Relaxed structures: CsAu2Br3

In CsAu2Br3, every Cs atom was replaced by K or Rb. Each began in the structure of CsAu2Br3, and the atoms and the lattice relaxed within its symmetry.

RbAu2Br3 (Cmcm), held on the lattice of CsAu2Br3, relaxed in PBE (Quantum ESPRESSO):
{"group": "Cmcm", "cell": {"a": 10.947, "b": 14.106, "c": 5.653}, "sites": [["Au", "8e", 0.229, 0, 0], ["Br", "4c", 0, 0.1024, 0.25], ["Br", "8g", 0.2122, 0.3549, 0.25], ["Rb", "4c", 0, 0.2473, 0.75]]}
